Crystal record: DyMn6Ge4Si2 (P6/mmm)

The starting structure is that of YMn6Ge6 (P6/mmm), with Y replaced by Dy, and the Ge on one of its sites replaced by Si.

Method
VASP relaxed the atoms and the lattice in PBE, with PBE PAW potentials (Si, Mn_pv, Ge_d, Dy_3), a 520 eV cutoff, Gaussian smearing of 0.1 eV and 6×6×3 k-points along the computed cell's own vectors. The spins are collinear and spin–orbit coupling is left out, so no moment has an orbital part. An atom's moment is the part within a sphere round it, so the atoms' moments needn't add up to the cell's. In a test, such moments on V to Ni lay typically 0.2 to 0.4 μB from measured ordered moments. In a test, a search of spin orders like the one below ended with antiparallel spins for three in four known antiferromagnets, and with parallel ones for seven in eight ferromagnets.

Computing times, on virtual CPUs of a shared Intel Xeon server
Method | k-points | Work | Runs | Total CPU time
PBE (VASP) | 6×6×3 | 1 cell of 13 atoms, relaxed | 5 | 2.5 h
A total includes any relaxation, mostly from another method's geometry, and further runs for band edges, spin states, other properties or references, whose cells and meshes can differ.

The 4f electrons of Dy are frozen in the core, as in Dy³⁺, so no computed moment includes theirs. By Hund's rules the free ion has 10 μB, from spin and orbit together, and a crystal's field can lower that. The PBE formation energy is against the pure elements, each relaxed by the same method, and has no fitted corrections. In a test on known compounds, such values lay typically 0.05 eV per atom from measured enthalpies, and over 0.18 in one case of ten. It doesn't show whether the crystal is stable against other compounds.

Results
Property | Method and value
Net spin moment of the 13-atom cell, without the 4f electrons of Dy | PBE gives 11.20 μB
Formation energy | PBE gives −0.368 eV/atom
Volume | PBE gives 14.11 Å³ per atom

In PBE the state given has parallel spins, and no gap or one of under 0.1 eV. Its spins started with sizes of 4 μB on Mn. The crystal was first relaxed from a start with parallel spins, and two other patterns of signs were then tried at that geometry. The first state is the one given. The nearest other had antiparallel spins that cancel, and lay 19 meV per atom of Mn above it. An order that wasn't tried may lie lower. The relaxation kept the symmetry of the atoms and their starting spins. Any distortions of under 0.02 Å were then averaged out.

Structure
The crystal is hexagonal (P6/mmm). Its 13-atom cell in extended XYZ format, in Å:
13
Lattice="5.1307 0 0 -2.5654 4.4434 0 0 0 8.0461" pbc="T T T"
Si 2.565 1.481 0
Si 0 2.962 0
Mn 2.565 0 1.965
Mn -1.283 2.222 6.081
Mn 1.283 2.222 6.081
Mn 2.565 0 6.081
Mn -1.283 2.222 1.965
Mn 1.283 2.222 1.965
Ge 0 0 5.272
Ge 0 0 2.774
Ge 2.565 1.481 4.023
Ge 0 2.962 4.023
Dy 0 0 0

Spin moments in μB, without the 4f electrons of Dy, in the same order of atoms:
PBE: −0.09 −0.09 2.00 2.00 2.00 2.00 2.00 2.00 −0.10 −0.10 −0.09 −0.09 −0.27